Relaxed structures: KPrS2

In KPrS2, a fraction x of the Pr atoms was replaced by Y. Every composition used one cell of 12 atoms with 3 of these sites, and the atoms and the lattice relaxed.

K3Pr2YS6 (C2/m), spin-polarized, relaxed in r2SCAN (VASP):
{"group": "C2/m", "cell": {"a": 7.227, "b": 12.438, "c": 7.674, "beta": 108.14}, "sites": [["K", "2a", 0, 0, 0], ["K", "4g", 0, 0.3327, 0], ["Pr", "4h", 0, 0.1668, 0.5], ["S", "4i", 0.2443, 0, 0.7052], ["S", "8j", 0.2312, 0.3372, 0.7053], ["Y", "2d", 0, 0.5, 0.5]]}
